Relaxed structures: MoVSn2S8

In MoVSn2S8, one S atom in 32 (site 2 of 8) was replaced by Br or Te. All runs used one cell of 48 atoms, in which the atoms and the lattice relaxed.

MoVSn2S8 (P3m1), spin-polarized, relaxed in rVV10:
{"group": "P3m1", "cell": {"a": 3.448, "c": 24.198}, "sites": [["Mo", "1a", 0, 0, 0.6286], ["S", "1a", 0, 0, 0.3089], ["S", "1a", 0, 0, 0.4459], ["S", "1a", 0, 0, 0.8138], ["S", "1a", 0, 0, 0.933], ["S", "1c", "2/3", "1/3", 0.0523], ["S", "1c", "2/3", "1/3", 0.1893], ["S", "1c", "2/3", "1/3", 0.5662], ["S", "1c", "2/3", "1/3", 0.6908], ["Sn", "1a", 0, 0, 0.1208], ["Sn", "1c", "2/3", "1/3", 0.3772], ["V", "1c", "2/3", "1/3", 0.8733]]}

MoVSn2S8 (P3m1), spin-polarized, relaxed in r2SCAN+D3(BJ):
{"group": "P3m1", "cell": {"a": 3.389, "c": 24.279}, "sites": [["Mo", "1c", "2/3", "1/3", 0.3707], ["S", "1b", "1/3", "2/3", 0.3095], ["S", "1b", "1/3", "2/3", 0.4321], ["S", "1b", "1/3", "2/3", 0.8129], ["S", "1b", "1/3", "2/3", 0.9467], ["S", "1c", "2/3", "1/3", 0.0689], ["S", "1c", "2/3", "1/3", 0.1865], ["S", "1c", "2/3", "1/3", 0.5548], ["S", "1c", "2/3", "1/3", 0.6885], ["Sn", "1b", "1/3", "2/3", 0.6218], ["Sn", "1c", "2/3", "1/3", 0.8799], ["V", "1b", "1/3", "2/3", 0.1278]]}

MoVSn2S8 (P3m1), spin-polarized, relaxed in HSE06+D3(BJ):
{"group": "P3m1", "cell": {"a": 3.345, "c": 23.441}, "sites": [["Mo", "1b", "1/3", "2/3", 0.3705], ["S", "1b", "1/3", "2/3", 0.0674], ["S", "1b", "1/3", "2/3", 0.188], ["S", "1b", "1/3", "2/3", 0.5527], ["S", "1b", "1/3", "2/3", 0.6904], ["S", "1c", "2/3", "1/3", 0.3075], ["S", "1c", "2/3", "1/3", 0.4337], ["S", "1c", "2/3", "1/3", 0.8112], ["S", "1c", "2/3", "1/3", 0.9489], ["Sn", "1b", "1/3", "2/3", 0.8801], ["Sn", "1c", "2/3", "1/3", 0.6218], ["V", "1c", "2/3", "1/3", 0.1278]]}

Br substituting for S (site 2 of 8) in MoVSn2S8 (P3m1), 1 in 32, spin-polarized, relaxed in rVV10:
{"group": "P3m1", "cell": {"a": 6.895, "c": 24.5}, "sites": [["Br", "1a", 0, 0, 0.2041], ["Mo", "1c", "2/3", "1/3", 0.6294], ["Mo", "3d", 0.1667, 0.3333, 0.6295], ["S", "1a", 0, 0, 0.0591], ["S", "1a", 0, 0, 0.568], ["S", "1a", 0, 0, 0.6911], ["S", "1c", "2/3", "1/3", 0.3147], ["S", "1c", "2/3", "1/3", 0.4502], ["S", "1c", "2/3", "1/3", 0.8129], ["S", "1c", "2/3", "1/3", 0.9303], ["S", "3d", 0.0003, 0.5001, 0.5678], ["S", "3d", 0.0086, 0.5043, 0.0451], ["S", "3d", 0.1647, 0.3293, 0.449], ["S", "3d", 0.1657, 0.3315, 0.9301], ["S", "3d", 0.167, 0.3339, 0.8124], ["S", "3d", 0.1697, 0.3394, 0.3137], ["S", "3d", 0.5001, 0.0002, 0.691], ["S", "3d", 0.5063, 0.0127, 0.1841], ["Sn", "1a", 0, 0, 0.379], ["Sn", "1c", "2/3", "1/3", 0.1077], ["Sn", "3d", 0.0001, 0.5, 0.3825], ["Sn", "3d", 0.1745, 0.349, 0.1175], ["V", "1a", 0, 0, 0.8708], ["V", "3d", 0.0004, 0.5002, 0.8715]]}

Br substituting for S (site 2 of 8) in MoVSn2S8 (P3m1), 1 in 32, spin-polarized, relaxed in r2SCAN+D3(BJ):
{"group": "P3m1", "cell": {"a": 6.783, "c": 24.508}, "sites": [["Br", "1a", 0, 0, 0.2005], ["Mo", "1c", "2/3", "1/3", 0.6301], ["Mo", "3d", 0.1667, 0.3333, 0.6302], ["S", "1a", 0, 0, 0.0592], ["S", "1a", 0, 0, 0.5694], ["S", "1a", 0, 0, 0.6909], ["S", "1c", "2/3", "1/3", 0.3157], ["S", "1c", "2/3", "1/3", 0.4484], ["S", "1c", "2/3", "1/3", 0.8137], ["S", "1c", "2/3", "1/3", 0.9299], ["S", "3d", 0.0001, 0.5001, 0.5694], ["S", "3d", 0.0067, 0.5033, 0.0459], ["S", "3d", 0.1657, 0.3313, 0.9296], ["S", "3d", 0.1658, 0.3316, 0.448], ["S", "3d", 0.167, 0.334, 0.8132], ["S", "3d", 0.1682, 0.3363, 0.3155], ["S", "3d", 0.5001, 0.0002, 0.6909], ["S", "3d", 0.5051, 0.0103, 0.1816], ["Sn", "1a", 0, 0, 0.3809], ["Sn", "1c", "2/3", "1/3", 0.1082], ["Sn", "3d", 0.1745, 0.349, 0.1161], ["Sn", "3d", 0.5, 0, 0.3822], ["V", "1a", 0, 0, 0.8708], ["V", "3d", 0.0004, 0.5002, 0.8716]]}

Br substituting for S (site 2 of 8) in MoVSn2S8 (P3m1), 1 in 32, spin-polarized, relaxed in HSE06+D3(BJ):
{"group": "P3m1", "cell": {"a": 6.696, "c": 23.641}, "sites": [["Br", "1a", 0, 0, 0.201], ["Mo", "1c", "2/3", "1/3", 0.6301], ["Mo", "3d", 0.1667, 0.3333, 0.6303], ["S", "1a", 0, 0, 0.0559], ["S", "1a", 0, 0, 0.5678], ["S", "1a", 0, 0, 0.693], ["S", "1c", "2/3", "1/3", 0.3141], ["S", "1c", "2/3", "1/3", 0.4509], ["S", "1c", "2/3", "1/3", 0.8131], ["S", "1c", "2/3", "1/3", 0.9324], ["S", "3d", 0.0003, 0.5002, 0.5677], ["S", "3d", 0.0068, 0.5034, 0.0431], ["S", "3d", 0.165, 0.33, 0.9317], ["S", "3d", 0.1652, 0.3304, 0.4501], ["S", "3d", 0.1673, 0.3346, 0.8123], ["S", "3d", 0.169, 0.338, 0.3136], ["S", "3d", 0.5002, 0.0004, 0.6928], ["S", "3d", 0.5052, 0.0104, 0.1826], ["Sn", "1a", 0, 0, 0.3804], ["Sn", "1c", "2/3", "1/3", 0.1071], ["Sn", "3d", 0.1741, 0.3483, 0.115], ["Sn", "3d", 0.5001, 0.0001, 0.3828], ["V", "1a", 0, 0, 0.8711], ["V", "3d", 0.0003, 0.5002, 0.8724]]}

Te substituting for S (site 2 of 8) in MoVSn2S8 (P3m1), 1 in 32, spin-polarized, relaxed in rVV10:
{"group": "P3m1", "cell": {"a": 6.892, "c": 24.485}, "sites": [["Mo", "1c", "2/3", "1/3", 0.6293], ["Mo", "3d", 0.1667, 0.3333, 0.6296], ["S", "1a", 0, 0, 0.0501], ["S", "1a", 0, 0, 0.5681], ["S", "1a", 0, 0, 0.6913], ["S", "1c", "2/3", "1/3", 0.3146], ["S", "1c", "2/3", "1/3", 0.4509], ["S", "1c", "2/3", "1/3", 0.8127], ["S", "1c", "2/3", "1/3", 0.9304], ["S", "3d", 0.0006, 0.5003, 0.5678], ["S", "3d", 0.1622, 0.3244, 0.4477], ["S", "3d", 0.1664, 0.3329, 0.9305], ["S", "3d", 0.1667, 0.3334, 0.8127], ["S", "3d", 0.172, 0.344, 0.3113], ["S", "3d", 0.5002, 0.0004, 0.6911], ["S", "3d", 0.5002, 0.0004, 0.1856], ["S", "3d", 0.5014, 0.0029, 0.0475], ["Sn", "1a", 0, 0, 0.3755], ["Sn", "1c", "2/3", "1/3", 0.1165], ["Sn", "3d", 0.169, 0.338, 0.1147], ["Sn", "3d", 0.5004, 0.0008, 0.3827], ["Te", "1a", 0, 0, 0.211], ["V", "1a", 0, 0, 0.8714], ["V", "3d", 0.5, 0, 0.8715]]}

Te substituting for S (site 2 of 8) in MoVSn2S8 (P3m1), 1 in 32, spin-polarized, relaxed in r2SCAN+D3(BJ):
{"group": "P3m1", "cell": {"a": 6.793, "c": 24.514}, "sites": [["Mo", "1c", "2/3", "1/3", 0.6304], ["Mo", "3d", 0.1667, 0.3333, 0.6305], ["S", "1a", 0, 0, 0.0513], ["S", "1a", 0, 0, 0.5699], ["S", "1a", 0, 0, 0.6912], ["S", "1c", "2/3", "1/3", 0.3165], ["S", "1c", "2/3", "1/3", 0.4493], ["S", "1c", "2/3", "1/3", 0.8132], ["S", "1c", "2/3", "1/3", 0.9294], ["S", "3d", 0.0003, 0.5001, 0.5697], ["S", "3d", 0.0014, 0.5007, 0.0477], ["S", "3d", 0.1644, 0.3288, 0.4479], ["S", "3d", 0.1664, 0.3327, 0.9294], ["S", "3d", 0.1667, 0.3335, 0.8132], ["S", "3d", 0.1694, 0.3389, 0.3153], ["S", "3d", 0.5001, 0.0002, 0.6911], ["S", "3d", 0.5007, 0.0015, 0.1806], ["Sn", "1a", 0, 0, 0.3796], ["Sn", "1c", "2/3", "1/3", 0.1124], ["Sn", "3d", 0.1682, 0.3364, 0.1148], ["Sn", "3d", 0.5002, 0.0003, 0.3829], ["Te", "1a", 0, 0, 0.2026], ["V", "1a", 0, 0, 0.871], ["V", "3d", 0.5001, 0.0003, 0.8712]]}

Te substituting for S (site 2 of 8) in MoVSn2S8 (P3m1), 1 in 32, spin-polarized, relaxed in HSE06+D3(BJ):
{"group": "P3m1", "cell": {"a": 6.702, "c": 23.656}, "sites": [["Mo", "1c", "2/3", "1/3", 0.63], ["Mo", "3d", 0.1667, 0.3333, 0.6303], ["S", "1a", 0, 0, 0.049], ["S", "1a", 0, 0, 0.5679], ["S", "1a", 0, 0, 0.6928], ["S", "1c", "2/3", "1/3", 0.3146], ["S", "1c", "2/3", "1/3", 0.4513], ["S", "1c", "2/3", "1/3", 0.812], ["S", "1c", "2/3", "1/3", 0.9314], ["S", "3d", 0.0004, 0.5002, 0.0463], ["S", "3d", 0.0006, 0.5003, 0.5676], ["S", "3d", 0.1635, 0.327, 0.4493], ["S", "3d", 0.1663, 0.3325, 0.9313], ["S", "3d", 0.1668, 0.3336, 0.812], ["S", "3d", 0.1707, 0.3413, 0.3127], ["S", "3d", 0.5001, 0.0002, 0.1832], ["S", "3d", 0.5002, 0.0003, 0.6927], ["Sn", "1a", 0, 0, 0.378], ["Sn", "1c", "2/3", "1/3", 0.1137], ["Sn", "3d", 0.1681, 0.3362, 0.1147], ["Sn", "3d", 0.5001, 0.0003, 0.383], ["Te", "1a", 0, 0, 0.2042], ["V", "1a", 0, 0, 0.8714], ["V", "3d", 0.5, 0, 0.8716]]}
